Computed properties of PtTi4Al5 (P4/m)

PtTi4Al5 was modelled from PtNi4Al5 (P4/m; itself made from NiAl by substitution) by replacing Ni by Ti.

Structure relaxed by PBEsol in the program Quantum ESPRESSO. Relaxed separately: the machine-learned potential PET-OMat-S and r2SCAN (VASP).

Computing times, on virtual CPUs of a shared AMD EPYC server
Method | k-points | One run
PBEsol (Quantum ESPRESSO) | 5×5×11 | 1.8 min on 8 CPUs
r2SCAN (VASP) | 5×5×11 | not given
PET-OMat-S | n/a | under 1 s on 1 CPU
One run is the wall time to compute the 10-atom cell from scratch, at fixed geometry with those k-points, plus any analysis of its bands, orbitals and charges, which differs between methods.

A machine-learned potential finds that this structure, once disturbed, distorts and gains at least 11 meV per atom. The density of states is a broadened average over interpolated bands, and can be 20% or more from the value at the Fermi level itself.

data_PtTi4Al5
_symmetry_space_group_name_H-M 'P4/m'
_symmetry_Int_Tables_number 83
_cell_length_a 7.189
_cell_length_b 7.189
_cell_length_c 3.002
_cell_angle_alpha 90
_cell_angle_beta 90
_cell_angle_gamma 90
loop_
_atom_site_label
_atom_site_fract_x
_atom_site_fract_y
_atom_site_fract_z
Al1 0.2714 0.1075 0.5
Al2 0.5 0.5 0.5
Ti1 0.1805 0.4137 0
Pt1 0 0 0

At 0 K, PET-OMat-S finds it unstable against strain.

Method | Formation energy (eV/atom) | Volume per atom (Å³) | Density of states at E_F (states/eV per atom)
PBEsol | −0.483 | 15.52 | 0.61
PET-OMat-S | −0.480 | 15.99 | n/a
r2SCAN | −0.528 | 15.75 | 0.54

It has no band gap in PBEsol, and the states at the Fermi level are mainly Ti d. RPA@r2SCAN in the program VASP has no result, as it didn't converge within the allowed steps.